Relaxed structures: CoAgAl2

Films of CoAgAl2 with (110) faces were cut to different thicknesses. Each has the bulk's composition, and bare surfaces. Indices refer to the conventional cell of the ordered crystal (P4/mmm). The in-plane lattice was held at the bulk's, and all atoms relaxed.

The (110) surface of CoAgAl2 (P4/mmm), 6.1 Å film, spin-polarized, relaxed in PBEsol (VASP):
12
Lattice="6.6841 0 0 0 4.037 0 0 0 17.034" pbc="T T F"
Ag 3.342 2.018 6.445
Al 1.38 0 6.453
Al 5.304 0 6.453
Co 0 2.018 6.606
Co 0 0 8.517
Ag 3.342 0 8.517
Al 1.408 2.018 8.517
Al 5.276 2.018 8.517
Co 0 2.018 10.428
Al 1.38 0 10.581
Al 5.304 0 10.581
Ag 3.342 2.018 10.589
